Crystal record: BaCa2S3 (P-3m1)

This crystal was modelled from BaSr2S3 (P-3m1; itself made from SrS by substitution) by replacing Sr by Ca.

Structure relaxed by PBEsol in the program Quantum ESPRESSO. Also run on that structure: G0W0@PBE (ABINIT) and GLLB-SC (GPAW). Relaxed separately: the machine-learned potential PET-OMat-S.

The G0W0@PBE k-mesh misses a band edge, which was reached by a step of 0.47 eV along the PBEsol bands. The formation energy's elemental references include the S8 molecule.

The crystal is trigonal (P-3m1). Its primitive cell in extended XYZ format, in Å:
6
Lattice="4.1404 0 0 -2.0702 3.5857 0 0 0 10.2137" pbc="T T T"
S 0 2.39 1.962
S 0 0 5.107
S 2.07 1.195 8.251
Ca 2.07 1.195 3.531
Ca 0 2.39 6.683
Ba 0 0 0

Ba has 6 S at 3.09 Å; Ca has 6 S at 2.86 Å.

Band gap (eV): PBEsol gives 1.84, G0W0@PBE gives 3.44, GLLB-SC gives 4.05
Formation energy (eV/atom): PBEsol gives −2.154, PET-OMat-S gives −2.090
Volume per atom (Å³): PBEsol gives 25.27, PET-OMat-S gives 26.55
Mean static permittivity: PBEsol gives 13.1
Bulk modulus (GPa): PBEsol gives 55, PET-OMat-S gives 50
Harmonic-mean electron mass (m_e): PBEsol gives 0.412, GLLB-SC gives 0.460
Harmonic-mean hole mass (m_e): PBEsol gives 0.47, GLLB-SC gives 0.60
Mean electronic permittivity: PBEsol gives 5.29
Shear modulus (GPa): PBEsol gives 34, PET-OMat-S gives 32

In PBEsol the gap is indirect; the valence edge is mainly S p; the conduction edge is mainly Ba d and Ca d.

At 0 K, PBEsol finds no imaginary vibration at the zone centre.

Computing times, on virtual CPUs of a shared server
Method | k-points | One run
PBEsol (Quantum ESPRESSO) | 6×6×2 | not given
GLLB-SC (GPAW) | 6×6×2 | 1.7 min on 2 CPUs
PBE0@PBE (GPAW) | 4×4×1 | 29 s on 2 CPUs
G0W0@PBE (ABINIT) | 3×3×1 | not given
PET-OMat-S | n/a | under 1 s on 1 CPU
One run is the wall time to compute the 6-atom cell from scratch, at fixed geometry with those k-points, plus any analysis of its bands, orbitals and charges, which differs between methods.